Relaxed structures: LuYAg6

In LuYAg6, every Ag atom was replaced by Cu, Au or Hg. Each began in the structure of LuYAg6, and the atoms and the lattice relaxed within its symmetry.

LuYCu6 (R-3m), held on the lattice of LuYAg6, relaxed in PBEsol (GPAW):
{"group": "R-3m", "cell": {"a": 4.766, "c": 23.397}, "sites": [["Cu", "6c", 0, 0, 0.1264], ["Cu", "6c", 0, 0, 0.2439], ["Cu", "6c", 0, 0, 0.381], ["Lu", "3b", 0, 0, 0.5], ["Y", "3a", 0, 0, 0]]}
